Relaxed structures from a DFT study of Gd on B's site in BN (P63/mmc)

They can include metastable forms and reference structures, such as a clean host or a free molecule. Learned potentials proposed many of the starting structures, and made any amorphous part.

A periodic cell (B47GdN48, charge +2, net moment 2 μB), relaxed in HSE06:
96
Lattice="3.7508 -6.4965 6.5286 -7.5016 0 6.5286 -5.001 -8.662 0" pbc="T T T"
B -3.727 -5.017 1.333
N -3.633 -8.013 1.423
N -2.496 -5.773 1.41
N 0 -1.459 1.405
B -1.264 -0.762 1.369
B -1.242 -5.051 1.54
N -1.251 -3.613 1.538
B -2.495 -2.891 1.485
B 0.001 -2.904 1.53
N -2.513 -1.454 1.459
Gd -4.964 -7.168 2.989
B -3.753 -12.271 4.874
N -5.005 -11.544 4.921
N -2.504 -11.545 4.858
B -2.494 -10.108 4.923
N -8.749 -9.384 4.897
N -1.253 -9.383 4.879
B -8.756 -7.945 4.921
B -1.245 -7.946 4.927
N -0.006 -7.219 4.862
B -0.002 -5.776 4.88
N -1.257 -5.053 4.931
N 1.246 -5.051 4.852
B -6.25 -3.601 4.934
B -1.254 -3.608 4.925
N -5 -2.889 4.906
N -2.504 -2.887 4.921
B -5.003 -1.442 4.864
B -7.51 -10.109 4.955
B -5.004 -10.117 5.044
N -7.491 -7.221 5.05
B -7.51 -5.77 5.026
B -3.754 -3.6 4.962
N -6.251 -9.378 5.077
N -3.755 -9.375 5.059
N -2.512 -7.221 5.062
B -2.492 -5.769 5.054
N -6.244 -5.059 5.068
N -3.758 -5.059 5.083
B -6.279 -7.957 5.289
B -3.726 -7.958 5.297
B -5.003 -5.744 5.311
N -5.002 -7.219 5.409
B -3.807 -13.702 7.927
N -1.261 -12.147 7.908
B -2.543 -11.504 7.904
B -11.232 -9.447 7.9
B -9.943 -7.212 7.9
N -2.604 -14.489 7.995
N -3.769 -12.261 7.972
N -9.986 -10.133 8.04
N -2.517 -10.079 8.043
N 0.001 -10.087 7.974
B -1.257 -9.37 8.041
B -0.013 -7.219 8.043
N -0.029 -5.774 8.035
B -5.022 -11.541 8.111
B -8.742 -9.395 8.093
N -8.726 -7.946 8.054
N -1.256 -7.936 8.116
B -1.272 -5.047 8.141
B -4.998 -2.91 8.148
N -6.26 -12.27 8.164
B -7.508 -11.552 8.194
N -7.503 -10.109 8.182
N -5.009 -10.103 8.188
B -6.257 -9.384 8.222
B -3.768 -9.371 8.172
N -6.251 -7.941 8.245
N -3.755 -7.934 8.237
B -7.488 -7.215 8.177
B -2.505 -7.214 8.201
N -7.506 -5.775 8.176
N -2.509 -5.776 8.212
B -6.256 -5.054 8.22
B -3.756 -5.056 8.246
N -6.255 -3.615 8.156
N -3.752 -3.617 8.209
B -5.004 -7.215 8.27
N -5.008 -5.774 8.258
B -7.503 -14.436 11.346
N -8.751 -13.714 11.33
B -8.751 -12.274 11.35
B -4.999 -5.774 11.349
N -6.244 -13.717 11.38
B -6.249 -12.272 11.376
N -7.498 -11.55 11.355
N -4.993 -11.553 11.416
B -7.497 -10.107 11.363
B -4.998 -10.106 11.378
N -6.249 -9.386 11.354
N -3.745 -9.389 11.381
B -6.252 -7.942 11.359
B -3.75 -7.941 11.355
N -5.001 -7.219 11.356
N -2.498 -7.219 11.36

A periodic cell (B47GdN48, charge -4), relaxed in HSE06:
96
Lattice="3.7508 -6.4965 6.5286 -7.5016 0 6.5286 -5.001 -8.662 0" pbc="T T T"
Gd -4.451 -7.542 0.353
N -6.336 -8.01 1.593
N -4.983 -5.661 1.567
B -1.278 -5.054 1.812
B -3.779 -5.02 1.794
N -3.762 -3.566 1.812
N -1.264 -3.604 1.781
B -2.518 -2.877 1.813
B -0.013 -2.866 1.806
N -2.543 -1.456 1.808
B -1.291 -0.715 1.8
N -2.51 -5.757 1.916
N -0.021 -1.449 1.914
B -3.734 -9.338 1.95
B -2.532 -7.258 1.961
N -3.579 -8.045 2.639
B -3.739 -7.95 4.2
N -5.022 -7.207 4.668
N -2.493 -7.202 4.748
B -4.991 -10.094 4.844
B -2.528 -10.11 4.829
N -3.762 -9.395 4.757
N -1.261 -9.379 4.837
B -6.243 -7.921 4.789
B -1.266 -7.926 4.831
B -5.008 -5.797 4.796
B -2.5 -5.789 4.842
B -3.755 -12.268 4.917
N -2.512 -11.552 4.893
N -5.013 -11.546 4.941
B -7.504 -10.093 4.901
N -8.763 -9.376 4.886
N -6.262 -9.375 4.857
B -8.766 -7.926 4.865
N -7.515 -7.209 4.894
N 0 -7.214 4.902
B -7.506 -5.771 4.886
B 0.009 -5.764 4.92
N -6.259 -5.05 4.907
N -3.759 -5.049 4.861
N -1.252 -5.045 4.944
N 1.245 -5.048 4.911
B -6.257 -3.614 4.914
B -3.758 -3.614 4.919
B -1.252 -3.606 4.949
N -5.012 -2.884 4.936
N -2.511 -2.88 4.945
B -5.018 -1.435 4.889
B -3.741 -13.748 8.131
N -6.251 -12.272 8.105
N -3.749 -12.273 8.102
B -7.498 -11.552 8.124
B -4.982 -11.559 8.11
B -2.467 -11.539 8.13
N -5 -10.105 8.126
B -6.246 -9.385 8.133
B -3.756 -9.369 8.143
N -6.251 -7.939 8.144
N -3.766 -7.926 8.123
B -5.013 -7.209 8.122
B -2.519 -7.208 8.109
N -5.015 -5.768 8.114
N -2.52 -5.768 8.058
B -1.264 -5.054 8.109
B -3.765 -5.047 8.093
N -3.75 -3.61 8.11
N -7.487 -10.113 8.151
N -2.52 -10.072 8.207
B -1.266 -9.366 8.238
N -1.277 -7.924 8.184
B -7.513 -7.224 8.225
B -0.021 -7.213 8.233
N -0.038 -5.775 8.186
B -6.27 -5.042 8.204
N -6.256 -3.606 8.24
B -4.999 -2.876 8.213
N -9.977 -10.122 8.287
B -8.742 -9.39 8.26
N -8.728 -7.951 8.294
N -7.508 -5.772 8.26
B -7.517 -14.429 11.04
N -8.758 -13.712 11.04
N -6.263 -13.705 11.277
B -6.257 -12.257 11.327
N -7.492 -11.534 11.308
B -3.764 -7.946 11.345
N -5.005 -7.236 11.336
N -2.511 -7.216 11.287
B -8.75 -12.299 11.405
N -5.004 -11.543 11.404
B -7.515 -10.103 11.36
B -5.011 -10.102 11.414
N -6.254 -9.382 11.4
N -3.755 -9.387 11.422
B -6.251 -7.936 11.395
B -4.97 -5.761 11.436

A periodic cell (B47GdN48, charge -3, net moment 1 μB), relaxed in HSE06:
96
Lattice="3.7508 -6.4965 6.5286 -7.5016 0 6.5286 -5.001 -8.662 0" pbc="T T T"
Gd -4.488 -7.563 0.428
N -4.983 -5.654 1.498
N -6.34 -7.999 1.659
B -3.774 -5.017 1.748
B -1.281 -5.057 1.785
N -3.76 -3.566 1.783
N -1.262 -3.602 1.757
B -2.517 -2.874 1.797
B -0.011 -2.867 1.777
N -2.539 -1.453 1.808
B -1.294 -0.708 1.829
N -2.517 -5.768 1.879
N -0.006 -1.436 1.903
B -2.527 -7.277 1.959
B -3.71 -9.375 2.072
N -3.582 -8.049 2.674
B -3.739 -7.946 4.244
N -5.019 -7.207 4.694
N -2.511 -11.553 4.843
B -2.525 -10.103 4.832
N -3.76 -9.397 4.782
N -1.259 -9.382 4.842
B -6.24 -7.922 4.803
B -1.265 -7.924 4.846
N -2.49 -7.203 4.771
B -5.007 -5.796 4.807
B -3.762 -12.272 4.892
N -5.011 -11.547 4.938
B -7.501 -10.096 4.905
B -4.992 -10.095 4.863
N -8.761 -9.377 4.888
N -6.259 -9.377 4.868
B -8.757 -7.93 4.865
N -7.513 -7.211 4.895
N 0.001 -7.215 4.915
B -7.504 -5.773 4.882
B -2.5 -5.788 4.853
B 0.003 -5.766 4.919
N -6.259 -5.05 4.899
N -3.757 -5.05 4.861
N -1.252 -5.046 4.943
N 1.24 -5.046 4.894
B -6.256 -3.614 4.9
B -3.756 -3.615 4.912
B -1.254 -3.608 4.947
N -5.01 -2.883 4.921
N -2.509 -2.881 4.943
B -5.011 -1.438 4.881
N -6.253 -12.27 8.103
N -3.75 -12.268 8.094
B -7.498 -11.551 8.116
B -4.986 -11.555 8.103
B -2.475 -11.532 8.098
N -5.001 -10.103 8.116
B -6.245 -9.383 8.13
B -3.757 -9.367 8.132
N -6.251 -7.939 8.143
N -3.767 -7.924 8.12
B -5.013 -7.208 8.114
B -2.518 -7.208 8.108
N -5.019 -5.765 8.107
N -2.522 -5.767 8.075
B -1.267 -5.052 8.114
B -3.768 -5.047 8.086
N -3.753 -3.609 8.102
B -3.749 -13.74 8.155
N -7.486 -10.114 8.155
N -2.52 -10.071 8.184
B -1.264 -9.365 8.22
N -1.275 -7.923 8.18
B -7.509 -7.225 8.228
B -0.021 -7.211 8.234
N -7.512 -5.772 8.243
N -0.04 -5.771 8.192
B -6.273 -5.044 8.187
N -6.259 -3.602 8.218
B -5 -2.882 8.202
N -9.974 -10.125 8.321
B -8.733 -9.391 8.283
N -8.72 -7.957 8.322
B -7.508 -14.426 11.081
N -8.756 -13.709 11.075
N -6.259 -13.707 11.286
B -8.763 -12.27 11.277
B -6.254 -12.26 11.321
N -7.501 -11.542 11.3
B -3.765 -7.946 11.342
N -2.51 -7.212 11.306
N -5.006 -11.545 11.398
B -7.516 -10.099 11.368
B -5.01 -10.104 11.408
N -6.256 -9.385 11.405
N -3.756 -9.386 11.408
B -6.252 -7.936 11.405
N -5.004 -7.233 11.35
B -4.985 -5.759 11.438

A periodic cell (B47GdN48, charge +2, net moment 2 μB), relaxed in DD-RSH-CAM:
96
Lattice="3.7508 -6.4965 6.5286 -7.5016 0 6.5286 -5.001 -8.662 0" pbc="T T T"
B -3.734 -5.018 1.34
N -3.62 -8.018 1.416
N -2.496 -5.771 1.406
N 0 -1.457 1.397
B -1.268 -0.766 1.358
B -1.24 -5.049 1.53
N -1.251 -3.611 1.525
B -2.499 -2.891 1.487
B 0.001 -2.904 1.518
N -2.511 -1.455 1.459
Gd -4.975 -7.168 3.009
B -3.752 -12.27 4.884
N -5.005 -11.544 4.935
N -2.502 -11.545 4.873
B -2.493 -10.109 4.931
N -8.75 -9.384 4.914
N -1.252 -9.383 4.893
B -8.757 -7.946 4.929
B -1.244 -7.946 4.932
N -0.006 -7.219 4.871
B -0.001 -5.776 4.887
N -1.257 -5.053 4.942
N 1.247 -5.051 4.86
B -6.25 -3.601 4.938
B -1.254 -3.608 4.937
N -5 -2.889 4.919
N -2.504 -2.886 4.936
B -5.003 -1.443 4.878
B -7.511 -10.109 4.964
B -5.003 -10.116 5.047
B -7.509 -5.77 5.028
B -3.754 -3.6 4.969
N -6.251 -9.376 5.079
N -3.754 -9.374 5.064
N -7.491 -7.221 5.055
N -2.512 -7.221 5.063
B -2.493 -5.769 5.054
N -6.244 -5.06 5.067
N -3.758 -5.059 5.084
B -6.279 -7.957 5.289
B -3.725 -7.957 5.295
B -5.003 -5.742 5.31
N -5.002 -7.218 5.4
B -3.818 -13.699 7.921
N -1.263 -12.161 7.91
B -2.539 -11.503 7.909
B -11.229 -9.454 7.89
B -9.932 -7.208 7.893
N -2.613 -14.489 7.982
N -3.77 -12.259 7.971
N -9.989 -10.134 8.042
N -2.52 -10.081 8.042
N 0.003 -10.092 7.98
B -1.257 -9.375 8.045
B -0.013 -7.218 8.044
N -0.033 -5.771 8.036
B -5.023 -11.539 8.105
B -8.743 -9.393 8.093
N -8.723 -7.942 8.052
N -1.254 -7.939 8.109
B -1.276 -5.047 8.137
N -6.253 -3.613 8.139
B -4.995 -2.91 8.139
N -6.262 -12.269 8.154
B -7.509 -11.55 8.182
N -7.505 -10.107 8.174
N -5.01 -10.101 8.171
B -6.257 -9.383 8.205
B -3.767 -9.369 8.159
N -6.247 -7.939 8.22
N -3.755 -7.933 8.212
B -7.483 -7.215 8.165
B -5.001 -7.213 8.243
B -2.503 -7.216 8.185
N -7.503 -5.774 8.154
N -5.008 -5.773 8.232
N -2.511 -5.777 8.197
B -6.255 -5.052 8.196
B -3.756 -5.056 8.226
N -3.752 -3.618 8.197
N -8.751 -13.715 11.335
B -7.504 -14.436 11.358
N -6.245 -13.717 11.396
B -8.75 -12.274 11.365
B -6.249 -12.273 11.389
N -7.498 -11.551 11.371
N -4.993 -11.554 11.43
B -7.497 -10.108 11.377
B -4.998 -10.106 11.39
N -6.248 -9.386 11.366
N -3.745 -9.388 11.392
B -6.251 -7.943 11.368
B -3.75 -7.941 11.364
N -5.001 -7.219 11.361
N -2.498 -7.219 11.373
B -5 -5.774 11.357

A periodic cell (B47GdN48, charge +1, net moment 1 μB), relaxed in DD-RSH-CAM:
96
Lattice="3.7508 -6.4965 6.5286 -7.5016 0 6.5286 -5.001 -8.662 0" pbc="T T T"
B -3.688 -5.013 1.349
N -3.605 -7.991 1.377
N -2.475 -5.774 1.439
B -1.297 -0.732 1.405
N -3.746 -3.594 1.483
B -2.494 -2.884 1.517
N -2.534 -1.464 1.472
N 0.003 -1.415 1.516
B -1.23 -5.042 1.555
N -1.242 -3.599 1.566
B 0.005 -2.865 1.583
Gd -5.006 -7.326 2.848
B -3.753 -12.272 4.883
N -5.005 -11.543 4.926
N -2.503 -11.544 4.878
B -2.494 -10.107 4.929
N -8.749 -9.383 4.915
N -1.251 -9.383 4.9
B -8.76 -7.943 4.938
B -1.242 -7.943 4.939
N -0.003 -7.218 4.876
B 0.001 -5.774 4.887
N -1.255 -5.051 4.929
N 1.247 -5.05 4.858
B -6.25 -3.599 4.939
B -1.253 -3.607 4.927
N -4.999 -2.887 4.915
N -2.503 -2.884 4.927
B -5.004 -1.439 4.886
B -7.51 -10.106 4.958
B -5.003 -10.113 5.028
N -3.754 -9.374 5.042
B -7.508 -5.77 5.017
B -2.492 -5.769 5.034
N -6.246 -5.055 5.043
B -3.753 -3.6 4.959
N -6.25 -9.374 5.056
N -7.497 -7.219 5.052
N -2.503 -7.219 5.06
N -3.755 -5.056 5.055
B -3.724 -7.951 5.247
B -6.276 -7.948 5.245
B -5.002 -5.749 5.227
N -4.999 -7.219 5.32
N -2.643 -14.486 7.901
B -3.826 -13.748 7.934
N -1.259 -12.077 7.908
B -2.58 -11.506 7.9
B -11.195 -9.398 7.948
B -9.927 -7.247 7.942
N -3.785 -12.276 7.98
N -9.964 -10.136 8.044
B -0.029 -7.231 8.045
N -0.065 -5.79 8.025
B -5.028 -11.553 8.109
N -2.531 -10.086 8.055
B -8.726 -9.394 8.094
B -1.263 -9.384 8.056
N -1.272 -7.955 8.116
N -8.687 -7.949 8.059
B -1.287 -5.062 8.125
B -4.988 -2.899 8.138
N -6.267 -12.281 8.152
B -7.505 -11.556 8.18
N -7.489 -10.116 8.175
N -5.008 -10.111 8.174
B -6.251 -9.387 8.201
B -3.776 -9.372 8.165
N -6.236 -7.942 8.21
N -3.761 -7.937 8.211
B -7.471 -7.214 8.156
B -5.002 -7.21 8.233
B -2.512 -7.223 8.182
N -7.491 -5.768 8.161
N -5.01 -5.769 8.221
N -2.524 -5.785 8.188
B -3.76 -5.056 8.217
B -6.253 -5.038 8.198
N -6.252 -3.598 8.16
N -3.748 -3.62 8.19
B -7.505 -14.435 11.385
N -8.752 -13.712 11.357
N -6.247 -13.715 11.399
B -8.751 -12.274 11.373
B -6.249 -12.273 11.399
N -4.995 -11.551 11.433
N -7.499 -11.549 11.383
B -7.497 -10.107 11.386
B -4.999 -10.105 11.402
N -6.249 -9.385 11.378
N -3.747 -9.386 11.403
B -6.249 -7.94 11.381
B -3.75 -7.938 11.381
N -5.001 -7.218 11.371
N -2.499 -7.218 11.381
B -4.999 -5.773 11.382

A periodic cell (B47GdN48), relaxed in DD-RSH-CAM:
96
Lattice="3.7508 -6.4965 6.5286 -7.5016 0 6.5286 -5.001 -8.662 0" pbc="T T T"
B -1.256 -5.057 1.679
N -1.249 -3.611 1.675
B -2.505 -2.885 1.728
B 0 -2.881 1.669
N -2.503 -5.782 1.77
N -3.746 -3.571 1.766
N -2.531 -1.467 1.754
N 0.005 -1.439 1.755
B -1.298 -0.741 1.837
B -3.689 -9.421 1.86
N -6.401 -8.014 1.893
B -2.437 -7.254 1.87
N -5.011 -5.608 1.907
B -3.758 -5.002 1.853
N -3.589 -8.035 1.974
B -3.758 -12.268 4.783
N -2.497 -11.553 4.759
B -0.006 -5.777 4.848
N 1.254 -5.055 4.751
B -4.994 -1.448 4.849
N -4.997 -11.552 4.878
B -7.497 -10.107 4.914
B -5 -10.104 4.906
B -2.504 -10.099 4.854
N -8.753 -9.383 4.881
N -6.25 -9.386 4.926
N -3.749 -9.387 4.914
N -1.251 -9.385 4.872
B -8.745 -7.943 4.851
B -6.248 -7.939 4.91
B -3.754 -7.937 4.911
B -1.253 -7.938 4.897
N -7.506 -7.217 4.904
N -5.002 -7.219 4.946
N -2.497 -7.219 4.93
N 0.002 -7.217 4.868
B -7.5 -5.775 4.893
B -5 -5.78 4.917
B -2.502 -5.776 4.926
N -6.253 -5.052 4.921
N -3.749 -5.052 4.938
N -1.247 -5.054 4.907
B -6.251 -3.612 4.892
B -3.749 -3.611 4.925
B -1.25 -3.611 4.905
N -5.003 -2.885 4.904
N -2.498 -2.888 4.928
Gd -1.199 -13.736 7.097
N -6.252 -12.272 8.129
B -7.494 -11.555 8.111
N -7.482 -10.117 8.137
N -5 -10.105 8.143
B -6.241 -9.386 8.126
N -6.234 -7.942 8.12
N -3.761 -7.924 8.116
B -5.001 -7.211 8.094
B -2.511 -7.214 8.124
N -5.01 -5.77 8.093
N -2.519 -5.775 8.104
B -3.759 -5.058 8.081
B -1.276 -5.053 8.149
B -6.26 -5.049 8.115
N -6.25 -3.611 8.143
N -3.742 -3.623 8.102
B -4.996 -11.551 8.169
B -8.723 -9.4 8.225
B -3.764 -9.36 8.169
N -1.269 -7.93 8.181
B -7.473 -7.222 8.173
B -0.021 -7.221 8.238
N -7.5 -5.776 8.155
N -0.058 -5.779 8.246
B -4.986 -2.909 8.155
B -3.807 -13.737 8.342
N -3.755 -12.268 8.26
N -9.958 -10.154 8.26
N -2.527 -10.053 8.266
B -1.259 -9.365 8.25
N -8.688 -7.955 8.272
B -2.508 -11.488 8.354
B -7.483 -14.447 11.123
N -8.753 -13.714 11.065
B -8.754 -12.249 11.13
B -5.021 -5.785 11.126
N -6.257 -13.716 11.283
B -6.247 -12.267 11.3
N -7.506 -11.55 11.274
B -3.752 -7.947 11.295
N -5.002 -7.215 11.269
N -2.501 -7.214 11.276
N -5.006 -11.549 11.385
B -7.505 -10.097 11.36
B -5.002 -10.106 11.385
N -6.252 -9.383 11.383
N -3.753 -9.38 11.383
B -6.259 -7.942 11.357

A periodic cell (B47GdN48, charge -1, net moment 1 μB), relaxed in DD-RSH-CAM:
96
Lattice="3.7508 -6.4965 6.5286 -7.5016 0 6.5286 -5.001 -8.662 0" pbc="T T T"
B -1.265 -5.059 1.692
N -1.254 -3.611 1.68
B -2.507 -2.879 1.726
B -0.004 -2.879 1.672
N -2.531 -1.461 1.74
N -2.509 -5.786 1.791
N -3.749 -3.566 1.769
N 0.002 -1.441 1.757
B -1.296 -0.723 1.82
B -3.691 -9.425 1.872
N -6.386 -8.002 1.892
B -2.447 -7.265 1.896
N -5.02 -5.599 1.91
B -3.768 -5 1.862
N -3.59 -8.049 2.022
B -3.767 -12.28 4.786
N -2.499 -11.556 4.768
B -8.745 -7.94 4.836
B -0.003 -5.768 4.834
N 1.228 -5.044 4.762
B -5.004 -1.441 4.84
N -5.007 -11.546 4.864
B -7.501 -10.104 4.9
B -5.002 -10.104 4.895
B -2.501 -10.108 4.854
N -8.755 -9.381 4.867
N -6.253 -9.384 4.914
N -3.749 -9.389 4.91
N -1.25 -9.387 4.864
B -6.246 -7.938 4.892
B -3.752 -7.94 4.899
B -1.248 -7.937 4.89
N -7.503 -7.218 4.894
N -5 -7.219 4.934
N -2.499 -7.218 4.922
N 0 -7.219 4.861
B -7.498 -5.776 4.881
B -5.001 -5.78 4.905
B -2.504 -5.774 4.912
N -6.252 -5.053 4.91
N -3.753 -5.05 4.925
N -1.257 -5.05 4.886
B -6.252 -3.612 4.878
B -3.753 -3.609 4.912
B -1.254 -3.609 4.889
N -5.004 -2.883 4.892
N -2.504 -2.884 4.914
Gd -1.134 -13.711 7.041
N -6.255 -12.273 8.118
B -7.496 -11.557 8.103
N -7.487 -10.118 8.128
N -5.003 -10.103 8.135
B -6.245 -9.388 8.121
N -6.239 -7.944 8.115
N -3.765 -7.921 8.111
B -5.007 -7.208 8.1
B -2.514 -7.212 8.117
N -5.013 -5.771 8.084
N -2.521 -5.774 8.094
B -6.263 -5.053 8.129
B -3.764 -5.059 8.083
B -1.274 -5.055 8.136
N -6.256 -3.614 8.143
N -3.745 -3.624 8.091
B -4.991 -2.914 8.148
N -3.759 -12.263 8.247
B -4.997 -11.552 8.158
N -9.959 -10.159 8.247
B -8.729 -9.401 8.219
B -3.768 -9.356 8.16
B -1.262 -9.361 8.243
N -1.271 -7.927 8.171
B -7.477 -7.222 8.177
B -0.019 -7.217 8.219
N -7.507 -5.777 8.162
N -0.054 -5.777 8.225
B -3.791 -13.739 8.316
B -2.512 -11.486 8.342
N -2.531 -10.047 8.252
N -8.691 -7.957 8.272
B -7.488 -14.436 11.114
N -8.737 -13.706 11.059
B -8.748 -12.26 11.13
N -6.249 -13.711 11.268
B -6.241 -12.265 11.288
N -7.498 -11.55 11.262
B -7.502 -10.102 11.347
B -3.767 -7.95 11.289
B -6.248 -7.944 11.339
N -5.005 -7.245 11.267
N -2.505 -7.212 11.277
N -4.999 -11.55 11.374
B -5.003 -10.107 11.369
N -6.254 -9.392 11.362
N -3.751 -9.39 11.364
B -4.999 -5.776 11.385

A periodic cell (B47GdN48, charge -2, net moment 2 μB), relaxed in DD-RSH-CAM:
96
Lattice="3.7508 -6.4965 6.5286 -7.5016 0 6.5286 -5.001 -8.662 0" pbc="T T T"
B -3.721 -9.387 1.628
N -3.63 -7.999 1.623
B -0.005 -2.885 1.633
N -0.001 -1.452 1.613
N -6.374 -8.002 1.694
N -1.255 -3.622 1.699
B -2.514 -2.899 1.722
N -2.531 -1.474 1.687
B -1.283 -0.724 1.664
B -2.469 -7.266 1.796
B -1.266 -5.068 1.753
N -3.759 -3.597 1.824
N -2.507 -5.786 1.914
B -3.765 -5.016 2.147
N -5.002 -5.561 2.691
B -5.009 -5.762 4.285
N -5.008 -7.234 4.709
B -3.77 -12.277 4.806
N -2.504 -11.561 4.776
B -2.514 -10.106 4.849
B -8.747 -7.941 4.845
B -6.237 -7.934 4.799
B -3.779 -7.933 4.8
N -7.508 -7.22 4.838
N -2.511 -7.22 4.849
B -7.498 -5.768 4.839
N 1.232 -5.052 4.806
N -6.278 -5.048 4.787
N -3.739 -5.044 4.789
N -5.006 -11.551 4.883
B -7.503 -10.106 4.914
B -5.009 -10.104 4.88
N -8.76 -9.386 4.885
N -6.256 -9.388 4.899
N -3.757 -9.392 4.876
N -1.263 -9.387 4.867
B -1.27 -7.935 4.876
N -0.012 -7.22 4.895
B -2.519 -5.766 4.857
B -0.012 -5.772 4.878
N -1.254 -5.051 4.919
B -6.266 -3.63 4.86
B -3.753 -3.626 4.878
B -1.258 -3.611 4.916
N -5.009 -2.892 4.874
N -2.502 -2.885 4.942
B -5.008 -1.456 4.865
Gd -1.288 -13.161 7.05
B -7.491 -11.569 8.135
N -3.76 -7.942 8.134
B -5.002 -7.224 8.119
B -2.514 -7.226 8.141
N -5.012 -5.784 8.112
N -2.523 -5.785 8.12
B -6.262 -5.063 8.133
B -3.765 -5.068 8.098
N -6.253 -3.622 8.135
N -3.745 -3.628 8.112
B -4.995 -2.908 8.129
N -6.248 -12.287 8.178
N -9.973 -10.145 8.178
N -7.484 -10.129 8.158
N -4.996 -10.121 8.216
B -8.732 -9.407 8.194
B -6.237 -9.403 8.169
B -3.749 -9.383 8.225
N -6.237 -7.957 8.153
N -1.271 -7.942 8.192
B -7.48 -7.235 8.206
B -0.02 -7.233 8.218
N -7.506 -5.788 8.191
B -1.276 -5.07 8.187
B -3.79 -13.761 8.337
B -4.981 -11.573 8.267
N -2.516 -10.072 8.349
B -1.264 -9.376 8.314
N -8.699 -7.966 8.268
N -0.059 -5.795 8.262
N -3.748 -12.288 8.418
B -2.47 -11.519 8.589
N -8.756 -13.72 11.128
B -8.755 -12.27 11.121
B -7.5 -14.45 11.258
N -6.257 -13.714 11.325
B -6.25 -12.272 11.336
N -7.513 -11.554 11.304
N -2.511 -7.227 11.34
N -5.018 -11.549 11.422
B -7.516 -10.103 11.388
B -5.014 -10.107 11.434
N -6.269 -9.387 11.431
N -3.768 -9.387 11.438
B -3.765 -7.951 11.386
B -6.263 -7.941 11.418
N -5.012 -7.23 11.374
B -5.006 -5.779 11.356

A periodic cell (B47GdN48, charge -3, net moment 1 μB), relaxed in DD-RSH-CAM:
96
Lattice="3.7508 -6.4965 6.5286 -7.5016 0 6.5286 -5.001 -8.662 0" pbc="T T T"
Gd -4.513 -7.548 0.461
N -4.988 -5.641 1.55
N -6.356 -8.003 1.719
B -1.278 -5.057 1.787
B -3.772 -5.011 1.762
N -3.758 -3.561 1.774
N -1.261 -3.602 1.758
B -2.517 -2.875 1.788
B -0.01 -2.868 1.784
N -2.543 -1.456 1.799
B -1.3 -0.712 1.847
N -2.514 -5.766 1.88
N -0.007 -1.438 1.91
B -2.519 -7.281 1.964
B -3.705 -9.38 2.081
N -3.569 -8.058 2.68
B -3.735 -7.948 4.242
N -5.017 -7.208 4.69
N -2.511 -11.554 4.835
B -4.992 -10.096 4.849
B -2.525 -10.105 4.823
N -3.759 -9.401 4.776
N -1.257 -9.382 4.831
B -6.238 -7.922 4.787
B -1.263 -7.923 4.833
N -2.486 -7.203 4.768
B -5.006 -5.797 4.793
B -2.5 -5.789 4.84
B -3.763 -12.273 4.878
N -5.013 -11.548 4.92
B -7.501 -10.096 4.887
N -8.762 -9.377 4.873
N -6.259 -9.377 4.854
B -8.756 -7.93 4.852
N -7.512 -7.211 4.875
N 0.004 -7.215 4.896
B -7.503 -5.773 4.861
B 0.003 -5.765 4.9
N -6.259 -5.049 4.879
N -3.757 -5.05 4.85
N -1.252 -5.045 4.924
N 1.238 -5.045 4.879
B -6.256 -3.614 4.88
B -3.757 -3.616 4.894
B -1.254 -3.608 4.927
N -5.01 -2.882 4.902
N -2.51 -2.881 4.924
B -5.011 -1.437 4.869
N -6.254 -12.271 8.111
N -3.753 -12.266 8.118
B -7.497 -11.552 8.128
B -4.987 -11.554 8.113
B -2.478 -11.526 8.125
N -5.001 -10.102 8.121
B -6.244 -9.384 8.139
B -3.759 -9.364 8.136
N -3.767 -7.922 8.13
B -5.013 -7.208 8.127
B -2.52 -7.207 8.117
N -5.017 -5.766 8.124
N -2.524 -5.767 8.092
B -1.269 -5.052 8.122
B -3.768 -5.047 8.105
N -3.751 -3.61 8.12
B -3.757 -13.739 8.183
N -7.483 -10.116 8.166
N -2.522 -10.065 8.187
B -1.265 -9.363 8.217
N -6.248 -7.939 8.152
N -1.277 -7.922 8.181
B -7.505 -7.227 8.24
B -0.024 -7.212 8.231
N -7.509 -5.773 8.248
N -0.045 -5.773 8.193
B -6.271 -5.045 8.198
N -6.257 -3.604 8.229
B -4.998 -2.884 8.22
N -9.969 -10.13 8.341
B -8.728 -9.392 8.299
N -8.712 -7.961 8.34
B -7.509 -14.423 11.094
N -8.754 -13.707 11.091
N -6.26 -13.707 11.286
B -8.763 -12.269 11.277
B -6.254 -12.26 11.315
N -7.501 -11.543 11.3
B -3.767 -7.946 11.332
N -5.004 -7.235 11.337
N -2.511 -7.208 11.309
N -5.006 -11.545 11.379
B -7.515 -10.099 11.357
B -5.01 -10.104 11.388
N -6.255 -9.386 11.385
N -3.756 -9.386 11.388
B -6.251 -7.937 11.385
B -4.986 -5.761 11.451
